Relaxed structures: Ga2AlAs3

Biaxial strain was applied to Ga2AlAs3 in the (0001) plane. Positive strain is tensile. The atoms and the rest of the lattice relaxed, so that the only stress is the imposed one.

Ga2AlAs3 (P3m1), -1.2% biaxial strain in the (0001) plane, relaxed in PBEsol (VASP):
{"group": "P3m1", "cell": {"a": 3.948, "c": 19.848}, "sites": [["Al", "1b", "1/3", "2/3", 0.33], ["Al", "1b", "1/3", "2/3", 0.6636], ["As", "1b", "1/3", "2/3", 0.2057], ["As", "1b", "1/3", "2/3", 0.5393], ["As", "1b", "1/3", "2/3", 0.8727], ["As", "1c", "2/3", "1/3", 0.039], ["As", "1c", "2/3", "1/3", 0.3727], ["As", "1c", "2/3", "1/3", 0.7063], ["Ga", "1b", "1/3", "2/3", 0.9964], ["Ga", "1c", "2/3", "1/3", 0.1627], ["Ga", "1c", "2/3", "1/3", 0.4963], ["Ga", "1c", "2/3", "1/3", 0.83]]}

Ga2AlAs3 (P3m1), +2.4% biaxial strain in the (0001) plane, other dimensions held, relaxed in PBEsol (VASP) (doubtful):
{"group": "P3m1", "cell": {"a": 4.092, "c": 19.747}, "sites": [["Al", "1b", "1/3", "2/3", 0.3312], ["Al", "1b", "1/3", "2/3", 0.6646], ["As", "1b", "1/3", "2/3", 0.2051], ["As", "1b", "1/3", "2/3", 0.5385], ["As", "1b", "1/3", "2/3", 0.8717], ["As", "1c", "2/3", "1/3", 0.0382], ["As", "1c", "2/3", "1/3", 0.3715], ["As", "1c", "2/3", "1/3", 0.7049], ["Ga", "1b", "1/3", "2/3", 0.9974], ["Ga", "1c", "2/3", "1/3", 0.1639], ["Ga", "1c", "2/3", "1/3", 0.4971], ["Ga", "1c", "2/3", "1/3", 0.8307]]}
